Relaxed structures: V2MoAu

In V2MoAu, one Au atom in 8 was replaced by Zn or Hg. All runs used one cell of 32 atoms, in which the atoms and the lattice relaxed.

V2MoAu (P4/mmm), relaxed in PBEsol:
{"group": "P4/mmm", "cell": {"a": 3.123, "c": 5.968}, "sites": [["Au", "1d", 0.5, 0.5, 0.5], ["Mo", "1c", 0.5, 0.5, 0], ["V", "2g", 0, 0, 0.2272]]}

V2MoAu (P4/mmm), relaxed in r2SCAN+D3(BJ)-ATM:
{"group": "P4/mmm", "cell": {"a": 3.135, "c": 5.993}, "sites": [["Au", "1d", 0.5, 0.5, 0.5], ["Mo", "1c", 0.5, 0.5, 0], ["V", "2g", 0, 0, 0.2273]]}

V2MoAu (P4/mmm), relaxed in HSE06:
{"group": "P4/mmm", "cell": {"a": 3.128, "c": 5.996}, "sites": [["Au", "1d", 0.5, 0.5, 0.5], ["Mo", "1c", 0.5, 0.5, 0], ["V", "2g", 0, 0, 0.2247]]}

V2MoAu (P4/mmm), relaxed in HSE12s:
{"group": "P4/mmm", "cell": {"a": 3.124, "c": 5.982}, "sites": [["Au", "1d", 0.5, 0.5, 0.5], ["Mo", "1c", 0.5, 0.5, 0], ["V", "2g", 0, 0, 0.2243]]}

Zn substituting for Au in V2MoAu (P4/mmm), 1 in 8, relaxed in r2SCAN:
{"group": "I4/mmm", "cell": {"a": 8.875, "c": 11.988}, "sites": [["Au", "2b", 0, 0, 0.5], ["Au", "4c", 0, 0.5, 0], ["Au", "8h", 0.2437, 0.2437, 0], ["Mo", "4d", 0, 0.5, 0.25], ["Mo", "4e", 0, 0, 0.2498], ["Mo", "8f", 0.25, 0.25, 0.25], ["V", "16n", 0, 0.2481, 0.1363], ["V", "16n", 0, 0.2497, 0.3651], ["Zn", "2a", 0, 0, 0]]}

Zn substituting for Au in V2MoAu (P4/mmm), 1 in 8, relaxed in PBEsol:
{"group": "I4/mmm", "cell": {"a": 8.82, "c": 11.9}, "sites": [["Au", "2b", 0, 0, 0.5], ["Au", "4c", 0, 0.5, 0], ["Au", "8h", 0.2449, 0.2449, 0], ["Mo", "4d", 0, 0.5, 0.25], ["Mo", "4e", 0, 0, 0.2497], ["Mo", "8f", 0.25, 0.25, 0.25], ["V", "16n", 0, 0.2482, 0.1361], ["V", "16n", 0, 0.2495, 0.3649], ["Zn", "2a", 0, 0, 0]]}

Zn substituting for Au in V2MoAu (P4/mmm), 1 in 8, relaxed in r2SCAN+D3(BJ)-ATM:
{"group": "I4/mmm", "cell": {"a": 8.854, "c": 11.949}, "sites": [["Au", "2b", 0, 0, 0.5], ["Au", "4c", 0, 0.5, 0], ["Au", "8h", 0.2437, 0.2437, 0], ["Mo", "4d", 0, 0.5, 0.25], ["Mo", "4e", 0, 0, 0.2498], ["Mo", "8f", 0.25, 0.25, 0.25], ["V", "16n", 0, 0.248, 0.1361], ["V", "16n", 0, 0.2496, 0.3652], ["Zn", "2a", 0, 0, 0]]}

Zn substituting for Au in V2MoAu (P4/mmm), 1 in 8, relaxed in HSE06:
{"group": "I4/mmm", "cell": {"a": 8.835, "c": 11.962}, "sites": [["Au", "2b", 0, 0, 0.5], ["Au", "4c", 0, 0.5, 0], ["Au", "8h", 0.2426, 0.2426, 0], ["Mo", "4d", 0, 0.5, 0.25], ["Mo", "4e", 0, 0, 0.2505], ["Mo", "8f", 0.25, 0.25, 0.25], ["V", "16n", 0, 0.2478, 0.1378], ["V", "16n", 0, 0.25, 0.3642], ["Zn", "2a", 0, 0, 0]]}

Zn substituting for Au in V2MoAu (P4/mmm), 1 in 8, relaxed in HSE12s:
{"group": "I4/mmm", "cell": {"a": 8.826, "c": 11.929}, "sites": [["Au", "2b", 0, 0, 0.5], ["Au", "4c", 0, 0.5, 0], ["Au", "8h", 0.2417, 0.2417, 0], ["Mo", "4d", 0, 0.5, 0.25], ["Mo", "4e", 0, 0, 0.2506], ["Mo", "8f", 0.25, 0.25, 0.25], ["V", "16n", 0, 0.2478, 0.1381], ["V", "16n", 0, 0.2505, 0.3645], ["Zn", "2a", 0, 0, 0]]}

Hg substituting for Au in V2MoAu (P4/mmm), 1 in 8, relaxed in r2SCAN:
{"group": "I4/mmm", "cell": {"a": 8.901, "c": 12.053}, "sites": [["Au", "2b", 0, 0, 0.5], ["Au", "4c", 0, 0.5, 0], ["Au", "8h", 0.2487, 0.2487, 0], ["Hg", "2a", 0, 0, 0], ["Mo", "4d", 0, 0.5, 0.25], ["Mo", "4e", 0, 0, 0.2511], ["Mo", "8f", 0.25, 0.25, 0.25], ["V", "16n", 0, 0.2498, 0.3644], ["V", "16n", 0, 0.2521, 0.1383]]}

Hg substituting for Au in V2MoAu (P4/mmm), 1 in 8, relaxed in PBEsol:
{"group": "I4/mmm", "cell": {"a": 8.843, "c": 11.969}, "sites": [["Au", "2b", 0, 0, 0.5], ["Au", "4c", 0, 0.5, 0], ["Au", "8h", 0.2489, 0.2489, 0], ["Hg", "2a", 0, 0, 0], ["Mo", "4d", 0, 0.5, 0.25], ["Mo", "4e", 0, 0, 0.2511], ["Mo", "8f", 0.25, 0.25, 0.25], ["V", "16n", 0, 0.2498, 0.3644], ["V", "16n", 0, 0.252, 0.1381]]}

Hg substituting for Au in V2MoAu (P4/mmm), 1 in 8, relaxed in r2SCAN+D3(BJ)-ATM:
{"group": "I4/mmm", "cell": {"a": 8.879, "c": 12.016}, "sites": [["Au", "2b", 0, 0, 0.5], ["Au", "4c", 0, 0.5, 0], ["Au", "8h", 0.2486, 0.2486, 0], ["Hg", "2a", 0, 0, 0], ["Mo", "4d", 0, 0.5, 0.25], ["Mo", "4e", 0, 0, 0.2511], ["Mo", "8f", 0.25, 0.25, 0.25], ["V", "16n", 0, 0.2498, 0.3645], ["V", "16n", 0, 0.2521, 0.1381]]}

Hg substituting for Au in V2MoAu (P4/mmm), 1 in 8, relaxed in HSE06:
{"group": "I4/mmm", "cell": {"a": 8.86, "c": 12.024}, "sites": [["Au", "2b", 0, 0, 0.5], ["Au", "4c", 0, 0.5, 0], ["Au", "8h", 0.2483, 0.2483, 0], ["Hg", "2a", 0, 0, 0], ["Mo", "4d", 0, 0.5, 0.25], ["Mo", "4e", 0, 0, 0.2515], ["Mo", "8f", 0.25, 0.25, 0.25], ["V", "16n", 0, 0.2499, 0.3634], ["V", "16n", 0, 0.2519, 0.1397]]}

Hg substituting for Au in V2MoAu (P4/mmm), 1 in 8, relaxed in HSE12s:
{"group": "I4/mmm", "cell": {"a": 8.85, "c": 11.994}, "sites": [["Au", "2b", 0, 0, 0.5], ["Au", "4c", 0, 0.5, 0], ["Au", "8h", 0.2481, 0.2481, 0], ["Hg", "2a", 0, 0, 0], ["Mo", "4d", 0, 0.5, 0.25], ["Mo", "4e", 0, 0, 0.2517], ["Mo", "8f", 0.25, 0.25, 0.25], ["V", "16n", 0, 0.2499, 0.3633], ["V", "16n", 0, 0.252, 0.1401]]}
